Relaxed structures: Li6ZnO4

In Li6ZnO4, every Zn atom was replaced by Co, Cd or Hg. Each began in the structure of Li6ZnO4, and the atoms and the lattice relaxed within its symmetry.

Li6ZnO4 (P42/nmc), relaxed in PBEsol+U (SIESTA):
{"group": "P4_2/nmc", "origin": 2, "cell": {"a": 6.537, "c": 4.672}, "sites": [["Li", "4d", 0.25, 0.25, 0.1999], ["Li", "8f", 0.0339, 0.5339, 0.75], ["O", "8g", 0.0136, 0.25, 0.9637], ["Zn", "2a", 0.25, 0.75, 0.25]]}

Li6CoO4 (P42/nmc), spin-polarized, relaxed in PBE (VASP):
{"group": "P4_2/nmc", "origin": 2, "cell": {"a": 6.549, "c": 4.667}, "sites": [["Co", "2a", 0.25, 0.75, 0.25], ["Li", "4d", 0.25, 0.25, 0.2001], ["Li", "8f", 0.0322, 0.5322, 0.75], ["O", "8g", 0.0137, 0.25, 0.9632]]}

Li6CoO4 (P42/nmc), spin-polarized, relaxed in PBEsol+U (SIESTA):
{"group": "P4_2/nmc", "origin": 2, "cell": {"a": 6.551, "c": 4.669}, "sites": [["Co", "2a", 0.25, 0.75, 0.25], ["Li", "4d", 0.25, 0.25, 0.1967], ["Li", "8f", 0.0339, 0.5339, 0.75], ["O", "8g", 0.0137, 0.25, 0.9618]]}

Li6CdO4 (P42/nmc), relaxed in PBEsol+U (SIESTA):
{"group": "P4_2/nmc", "origin": 2, "cell": {"a": 6.795, "c": 4.772}, "sites": [["Cd", "2a", 0.25, 0.75, 0.25], ["Li", "4d", 0.25, 0.25, 0.2322], ["Li", "8f", 0.0371, 0.5371, 0.75], ["O", "8g", 0.0248, 0.25, 0.9887]]}

Li6HgO4 (P42/nmc), unstable to distortion according to a learned potential, relaxed in PBEsol+U (SIESTA):
{"group": "P4_2/nmc", "origin": 2, "cell": {"a": 6.839, "c": 4.797}, "sites": [["Hg", "2a", 0.25, 0.75, 0.25], ["Li", "4d", 0.25, 0.25, 0.2428], ["Li", "8f", 0.0376, 0.5376, 0.75], ["O", "8g", 0.0294, 0.25, 0.9968]]}

Li6CdO4 (P42/nmc), held on the lattice of Li6ZnO4, relaxed in PBE (VASP):
{"group": "P4_2/nmc", "origin": 2, "cell": {"a": 6.569, "c": 4.679}, "sites": [["Cd", "2a", 0.25, 0.75, 0.25], ["Li", "4d", 0.25, 0.25, 0.2439], ["Li", "8f", 0.0349, 0.5349, 0.75], ["O", "8g", 0.0267, 0.25, 0.9973]]}

Li6CdO4 (P42/nmc), held on the lattice of Li6ZnO4, relaxed in PBEsol+U (SIESTA):
{"group": "P4_2/nmc", "origin": 2, "cell": {"a": 6.539, "c": 4.671}, "sites": [["Cd", "2a", 0.25, 0.75, 0.25], ["Li", "4d", 0.25, 0.25, 0.2379], ["Li", "8f", 0.036, 0.536, 0.75], ["O", "8g", 0.0271, 0.25, 0.9925]]}
